Crystal record: SrCa3Au2P2 (Cm)

SrCa3Au2P2 was built from Ba2AuP (R3m) by replacing Ba by Sr, then replacing 75% of the Sr by Ca in an ordered pattern.

How was it computed?
We optimised the atoms and lattice with plane-wave HSE06 in our DFT code, keeping the symmetry. We then ran G0W0@HSE06 (VASP) on the result. For comparison we relaxed it with r2SCAN (our DFT code).

Computing times, on virtual CPUs of a shared AMD EPYC server
Method | k-points | One run
HSE06 (our DFT code) | 4×2×4 | 92 s on 1 CPU
r2SCAN (our DFT code) | 6×4×6 | 2 min on 1 CPU
G0W0@HSE06 (VASP) | 2×1×2 | not given
evGW0@r2SCAN (VASP) | 2×1×2 | not given
One run is the wall time to compute the 8-atom cell from scratch, at fixed geometry with those k-points, plus any analysis of its bands, orbitals and charges, which differs between methods. Semilocal runs correct the energies, forces and stresses of HSE06 (our DFT code) for a coarse k-mesh, and a single run's time leaves them out.

The G0W0@HSE06 gap is rough, as its basis and k-mesh aren't fully converged. The formation energy's elemental references include orthorhombic P. The HSE06 k-mesh is coarse, which can put its gap about 0.05 eV off.

What does the calculation predict?
Property | HSE06 | G0W0@HSE06 | r2SCAN
Band gap (eV) | 0.98 | 1.12 | 0.55
Formation energy (eV/atom) | −0.906 | n/a | −1.006
Volume per atom (Å³) | 28.76 | n/a | 28.15
Bulk modulus (GPa) | 35 | n/a | 38
Shear modulus (GPa) | 16 | n/a | 18
Debye temperature from elasticity (K) | 201 | n/a | 207

In HSE06 the gap is indirect. The self-consistent evGW0@r2SCAN in the program VASP gives a band gap of 1.05 eV.

What is known of its stability?
At 0 K, PBEsol in our DFT code finds almost no stiffness against one strain. Its HSE06 energy of mixing from Sr2AuP and Ca2AuP in the R3m structure is +5 meV/atom.

Where are the atoms?
The crystal is monoclinic, Cm (No. 8), with a = 14.726 Å, b = 4.278 Å, c = 7.416 Å, β = 100.0°. Its sites are P 2a (0.1055, 0, 0.704), 2a (0.6019, 0, 0.197); Ca 2a (0.0049, 0, 0.998), 2a (0.5075, 0, 0.502), 2a (0.7016, 0, 0.905); Sr 2a (0.2143, 0, 0.402); Au 2a (0.8636, 0, 0.274), 2a (0.3555, 0, 0.803).